Computed properties of InAl2B2As5 (R3m)

The starting structure is that of AlAs (F-43m), with 1/5 of the Al replaced by In and 2/5 of the Al replaced by B in one ordered arrangement.

VASP relaxed the cell in r2SCAN, with PBE PAW potentials (B, Al, As, In_d), a 520 eV cutoff, Gaussian smearing of 0.02 eV. That geometry also served for the hybrid HSE06 (VASP). A copy was also relaxed with PBEsol (VASP).

Computing times, on virtual CPUs of a shared Intel Xeon server
Method | k-points | One run
r2SCAN (VASP) | 7×7×7 | 3.9 min on 2 CPUs
PBEsol (VASP) | 7×7×7 | 3.1 min on 1 CPU
TPSS (VASP) | 7×7×7 | 10 min on 1 CPU
MS-B86bl (VASP) | 7×7×7 | 4.1 min on 2 CPUs
PBE0 (VASP) | 4×4×4 | 5.7 min on 12 CPUs
HSE06 (VASP) | 4×4×4 | 21 min on 12 CPUs
One run is the wall time to compute the 10-atom cell from scratch, at fixed geometry with those k-points, plus any analysis of its bands, orbitals and charges, which differs between methods. Semilocal runs correct the energies, forces and stresses of HSE06 (VASP) for a coarse k-mesh, and a single run's time leaves them out.

The HSE06 k-mesh is coarse, which can put its gap about 0.1 eV off.

data_InAl2B2As5
_symmetry_space_group_name_H-M 'R3m'
_symmetry_Int_Tables_number 160
_cell_length_a 3.82
_cell_length_b 3.82
_cell_length_c 48.064
_cell_angle_alpha 90
_cell_angle_beta 90
_cell_angle_gamma 120
loop_
_atom_site_label
_atom_site_fract_x
_atom_site_fract_y
_atom_site_fract_z
B1 0 0 0.599
B2 0 0 0.8051
Al1 0 0 0.9948
Al2 0 0 0.201
As1 0 0 0.6422
As2 0 0 0.2521
As3 0 0 0.8483
As4 0 0 0.4585
As5 0 0 0.045
In1 0 0 0.404

Al has 4 As at 2.39 to 2.46 Å; In has 4 As at 2.53 to 2.62 Å; B has 4 As at 2.08 to 2.30 Å.

Property | Method and value
Band gap (eV) | r2SCAN gives 0.00, HSE06 gives 0.17, PBEsol gives 0.00
Formation energy (eV/atom) | r2SCAN gives −0.082, PBEsol gives 0.053
Volume per atom (Å³) | r2SCAN gives 20.25, PBEsol gives 20.08

It has no band gap in r2SCAN. PBE0 typically makes a semiconductor's gap 0.5 eV too wide. The hybrid PBE0 in the program VASP disagrees on the band gap, giving 0.84 eV.

At 0 K, the machine-learned potential SevenNet-0 finds it unstable, with imaginary vibration in a supercell of 40 atoms (down to 36i cm⁻¹).